Computed properties of TiHfC2 (P63mc)

TiHfC2 was built from TiSiC2 (P63mc; itself made from SiC by substitution) by replacing Si by Hf.

We optimised the atoms and lattice with plane-wave LDA in VASP, keeping the symmetry. We then ran r2SCAN (GPAW) on the result. For comparison we relaxed it with the machine-learned potential PET-OMat-S and PBE (GPAW).

Computing times, on virtual CPUs of a shared server
Method | k-points | One run
LDA (VASP) | 13×13×4 | not given
PBE (GPAW) | 13×13×4 | 4.3 min on 2 CPUs
r2SCAN (GPAW) | 13×13×4 | 5.4 min on 2 CPUs
PET-OMat-S | n/a | under 1 s on 1 CPU
One run is the wall time to compute the 8-atom cell from scratch, at fixed geometry with those k-points, plus any analysis of its bands, orbitals and charges, which differs between methods.

The cell's proportions changed by 27% as it relaxed. The formation energy's elemental references include diamond-cubic C. In LDA, the conduction edge lies off the points of symmetry and was only roughly located, which at times puts the electron mass 10% or more off. In LDA, the valence edge lies off the points of symmetry and was only roughly located, which at times puts the hole mass 10% or more off.

{"space_group": "P63mc (No. 186)", "abc_angstrom": [3.601, 3.601, 9.521], "angles": [90, 90, 120], "sites": [["C", "2b", 0.3333, 0.6667, 0.2474], ["C", "2a", 0, 0, 0.4709], ["Hf", "2a", 0, 0, 0.2072], ["Ti", "2b", 0.3333, 0.6667, 0.4504]]}

Hf has 5 C at 2.11 to 2.51 Å; Ti has 4 C at 1.93 to 2.09 Å.

At 0 K, PET-OMat-S finds no imaginary vibration in a supercell of 32 atoms.

Property | Method and value
Band gap (eV) | LDA gives 0.48, r2SCAN gives 0.74, PBE gives 0.60
Formation energy (eV/atom) | LDA gives −0.336, PET-OMat-S gives −0.397, PBE gives −0.380
Volume per atom (Å³) | LDA gives 13.36, PET-OMat-S gives 14.02, PBE gives 14.16
Bulk modulus (GPa) | PET-OMat-S gives 155
Harmonic-mean electron mass (m_e) | LDA gives 0.372, PBE gives 0.383
Harmonic-mean hole mass (m_e) | LDA gives 0.54, PBE gives 0.74

In LDA the gap is nearly direct; the valence edge is mainly C p and Ti d; the conduction edge is mainly Ti d and Hf d.